Orthorhombic MgCdB2C2 from first principles

MgCdB2C2 was modelled from MgAlB2C2 (Pmm2; itself made from MgB2 by substitution) by replacing Al by Cd.

How was it computed?
We optimised the atoms and lattice with plane-wave PBEsol in VASP, keeping the symmetry. For comparison we relaxed it with the machine-learned potential PET-OMat-S.

Computing times, on virtual CPUs of a shared server
Method | k-points | One run
PBEsol (VASP) | 15×8×8 | 92 s on 1 CPU
revTPSS (VASP) | 15×8×8 | 4.4 min on 1 CPU
PET-OMat-S | n/a | under 1 s on 1 CPU
One run is the wall time to compute the 6-atom cell from scratch, at fixed geometry with those k-points, plus any analysis of its bands, orbitals and charges, which differs between methods.

A machine-learned potential finds that this structure, once disturbed, distorts and gains at least 178 meV per atom. The density of states is a broadened average over interpolated bands, and can be 20% or more from the value at the Fermi level itself. The formation energy's elemental references include diamond-cubic C.

Where are the atoms?
data_MgCdB2C2
_symmetry_space_group_name_H-M 'Pmm2'
_symmetry_Int_Tables_number 25
_cell_length_a 2.618
_cell_length_b 5.172
_cell_length_c 4.984
_cell_angle_alpha 90
_cell_angle_beta 90
_cell_angle_gamma 90
loop_
_atom_site_label
_atom_site_fract_x
_atom_site_fract_y
_atom_site_fract_z
B1 0.5 0.5 0.0487
B2 0 0.5 0.2761
C1 0.5 0.5 0.7363
C2 0 0.5 0.5887
Mg1 0.5 0 0.6752
Cd1 0 0 0.1749

What does the calculation predict?
Property | Method and value
Formation energy (eV/atom) | PBEsol gives 0.311, PET-OMat-S gives 0.335
Volume per atom (Å³) | PBEsol gives 11.25, PET-OMat-S gives 12.25
Density of states at E_F (states/eV per atom) | PBEsol gives 0.17

It has no band gap in PBEsol.

What is known of its stability?
At 0 K, PET-OMat-S finds it unstable, with imaginary vibration at the zone centre (down to 126i cm⁻¹). In PBEsol it is unstable against its elements.